Relaxed structures: ScCo2Ga2

Superlattices of ScCo2Ga2 and ScCo2Al2 were built with (110) interfaces. Each has n planes of Ga and then n of Al, and n was varied. Indices refer to the conventional cell of the ordered crystal (I4/mmm). Each stands free: its atoms and lattice relaxed, so the two kinds of layer share one in-plane lattice. The two pure crystals are given unstrained, in the same structure.

ScCo2Ga2 (I4/mmm), relaxed in PBEsol (VASP):
{"group": "I4/mmm", "cell": {"a": 3.865, "c": 9.759}, "sites": [["Co", "4d", 0, 0.5, 0.25], ["Ga", "4e", 0, 0, 0.3761], ["Sc", "2a", 0, 0, 0]]}

ScCo2AlGa (Cmmm), 1 + 1 superlattice, relaxed in PBEsol (VASP):
{"group": "Cmmm", "cell": {"a": 5.554, "b": 9.578, "c": 5.552}, "sites": [["Al", "4i", 0, 0.3668, 0], ["Co", "8m", 0.25, 0.25, 0.2547], ["Ga", "4j", 0, 0.1251, 0.5], ["Sc", "2a", 0, 0, 0], ["Sc", "2c", 0, 0.5, 0.5]]}

ScCo2AlGa (Cmme), 2 + 2 superlattice, relaxed in PBEsol (VASP):
{"group": "Cmme", "cell": {"a": 5.559, "b": 9.562, "c": 11.11}, "sites": [["Al", "8m", 0, 0.1172, 0.3738], ["Co", "4a", 0.25, 0, 0], ["Co", "4b", 0.25, 0, 0.5], ["Co", "8l", 0.25, 0, 0.2468], ["Ga", "8m", 0, 0.1243, 0.8763], ["Sc", "4g", 0, 0.25, 0.1236], ["Sc", "4g", 0, 0.25, 0.6269]]}

ScCo2Al2 (I4/mmm), relaxed in PBEsol (VASP):
{"group": "I4/mmm", "cell": {"a": 3.985, "c": 9.395}, "sites": [["Al", "4e", 0, 0, 0.3657], ["Co", "4d", 0, 0.5, 0.25], ["Sc", "2a", 0, 0, 0]]}
